Relaxed structures: SrLaNiO4

In SrLaNiO4, a fraction x of the Sr atoms was replaced by Ba. Every composition used one cell of 14 atoms with 2 of these sites, and the atoms and the lattice relaxed.

SrLaNiO4 (Cmcm), relaxed in r2SCAN (VASP):
{"group": "Cmcm", "cell": {"a": 5.41, "b": 12.263, "c": 5.424}, "sites": [["La", "4c", 0, 0.3846, 0.75], ["Ni", "4c", 0, 0.2503, 0.25], ["O", "4c", 0, 0.0927, 0.25], ["O", "4c", 0, 0.4175, 0.25], ["O", "8d", 0.25, 0.25, 0], ["Sr", "4c", 0, 0.107, 0.75]]}

SrLaNiO4 (Cmcm), relaxed in PBEsol (Quantum ESPRESSO):
{"group": "Cmcm", "cell": {"a": 5.381, "b": 12.14, "c": 5.398}, "sites": [["La", "4c", 0, 0.1153, 0.75], ["Ni", "4c", 0, 0.2494, 0.25], ["O", "4c", 0, 0.0825, 0.25], ["O", "4c", 0, 0.4079, 0.25], ["O", "8d", 0.25, 0.25, 0], ["Sr", "4c", 0, 0.3931, 0.75]]}

BaSrLa2Ni2O8 (Amm2), relaxed in PBEsol (Quantum ESPRESSO):
{"group": "Amm2", "cell": {"a": 5.454, "b": 5.44, "c": 12.29}, "sites": [["Ba", "2a", 0, 0, 0.0116], ["La", "2a", 0, 0, 0.7315], ["La", "2b", 0.5, 0, 0.4965], ["Ni", "2a", 0, 0, 0.3663], ["Ni", "2b", 0.5, 0, 0.8623], ["O", "2a", 0, 0, 0.2138], ["O", "2a", 0, 0, 0.5336], ["O", "2b", 0.5, 0, 0.0196], ["O", "2b", 0.5, 0, 0.6949], ["O", "8f", 0.2547, 0.2458, 0.3607], ["Sr", "2b", 0.5, 0, 0.2206]]}

BaLaNiO4 (Cmcm), unstable to distortion according to a learned potential, relaxed in PBEsol (Quantum ESPRESSO):
{"group": "Cmcm", "cell": {"a": 5.487, "b": 12.452, "c": 5.506}, "sites": [["Ba", "4c", 0, 0.399, 0.75], ["La", "4c", 0, 0.12, 0.75], ["Ni", "4c", 0, 0.2467, 0.25], ["O", "4c", 0, 0.0789, 0.25], ["O", "4c", 0, 0.3975, 0.25], ["O", "8d", 0.25, 0.25, 0]]}
